Crystal record: Ca2Mn6AsP4 (I4mm)

The starting structure is that of Ca2Cu6P5 (I4/mmm), with Cu replaced by Mn, and the P on one of its sites replaced by As.

VASP relaxed the atoms and the lattice in PBE, with PBE PAW potentials (P, Ca_pv, Mn_pv, As), a 520 eV cutoff, Gaussian smearing of 0.1 eV and 7×7×1 k-points along the computed cell's own vectors. The spins are collinear and spin–orbit coupling is left out, so no moment has an orbital part. An atom's moment is the part within a sphere round it, so the atoms' moments needn't add up to the cell's. In a test, such moments on V to Ni lay typically 0.2 to 0.4 μB from measured ordered moments. In a test, a search of spin orders like the one below ended with antiparallel spins for three in four known antiferromagnets, and with parallel ones for seven in eight ferromagnets.

Computing times, on virtual CPUs of a shared server
Method | k-points | Work | Runs | Total CPU time
PBE (VASP) | 7×7×1 | 1 cell of 26 atoms, relaxed | 11 | 13 h
A total includes any relaxation, mostly from another method's geometry, and further runs for band edges, spin states, other properties or references, whose cells and meshes can differ.

The relaxed crystal lies within 0.1 Å of the higher symmetry I4/mmm. In a test of crystals so near a higher symmetry, about one in twenty had stopped over 1 meV per atom short of its minimum. The PBE formation energy is against the pure elements, each relaxed by the same method, and has no fitted corrections. In a test on known compounds, such values lay typically 0.05 eV per atom from measured enthalpies, and over 0.18 in one case of ten. It doesn't show whether the crystal is stable against other compounds.

Net spin moment of the 26-atom cell: PBE gives 0.00 μB
Formation energy: PBE gives −0.593 eV/atom
Volume: PBE gives 14.97 Å³ per atom

In PBE the state given has antiparallel spins that cancel, and no gap or one of under 0.1 eV. Its spins started with sizes of 4 μB on Mn. The cell was doubled to hold this order. The crystal was first relaxed from a start with parallel spins, and two other patterns of signs were then tried at that geometry. The lower lay 2 meV per atom of Mn below the first state, so it was relaxed in its turn and is the one given. The first had parallel spins, with a net moment of 21.07 μB for this cell. So small a difference leaves the true order open. The relaxation kept the symmetry of the atoms and their starting spins. Any distortions of under 0.02 Å were then averaged out. The crystal started in the space group I4/mmm and ended in I4mm. That change may belong to this one state at 0 K, and need not be seen in a sample.

The crystal is tetragonal (I4mm). Its 26-atom cell in fractional coordinates:
a, b, c = 3.838, 3.838, 26.413 Å; α, β, γ = 90°, 90°, 90°
P 0 0 0.2052
P 0.5 0.5 0.2943
P 0 0 0.1038
P 0.5 0.5 0.3967
P 0.5 0.5 0.7052
P 0 0 0.7943
P 0.5 0.5 0.6038
P 0 0 0.8967
Ca 0 0 0.3462
Ca 0.5 0.5 0.1537
Ca 0.5 0.5 0.8462
Ca 0 0 0.6537
Mn 0 0.5 0.2498
Mn 0 0.5 0.0557
Mn 0.5 0 0.0557
Mn 0.5 0 0.4445
Mn 0 0.5 0.4445
Mn 0.5 0 0.2498
Mn 0.5 0 0.7498
Mn 0.5 0 0.5557
Mn 0 0.5 0.5557
Mn 0 0.5 0.9445
Mn 0.5 0 0.9445
Mn 0 0.5 0.7498
As 0.5 0.5 0.0002
As 0 0 0.5002

Spin moments in μB, in the same order of atoms:
PBE: −0.07 −0.04 −0.08 0.07 0.07 0.04 0.08 −0.07 0.01 −0.02 −0.01 0.02 1.25 2.00 2.00 −2.03 −2.03 1.25 −1.25 −2.00 −2.00 2.03 2.03 −1.25 −0.10 0.10